Relaxed structures: FeAlO2Cl2

Sheets with different numbers of (001) layers were taken from layered FeAlO2Cl2, stacked as in the bulk. Indices refer to the conventional cell of the ordered crystal (Pmm2). Each sheet stands free in vacuum, and its atoms and in-plane lattice relaxed.

A sheet of FeAlO2Cl2 (Pmm2), 1 layer, spin-polarized, not the ground state, relaxed in rev-vdW-DF2 (VASP):
6
Lattice="3.6985 0 0 0 3.2019 0 0 0 18.1119" pbc="T T F"
Cl 1.849 1.601 6.481
Al 1.849 0 8.151
O 0 0 8.543
O 1.849 1.601 9.356
Fe 0 1.601 9.924
Cl 0 0 11.646

A sheet of FeAlO2Cl2 (Pmm2), 2 layers, spin-polarized, not the ground state, relaxed in rev-vdW-DF2 (VASP):
12
Lattice="3.6848 0 0 0 3.2026 0 0 0 25.9286" pbc="T T F"
Cl 1.842 1.601 6.492
Al 1.842 0 8.156
O 0 0 8.521
O 1.842 1.601 9.391
Fe 0 1.601 9.884
Cl 0 0 11.591
Cl 1.842 1.601 14.323
Al 1.842 0 15.989
O 0 0 16.361
O 1.842 1.601 17.215
Fe 0 1.601 17.732
Cl 0 0 19.447
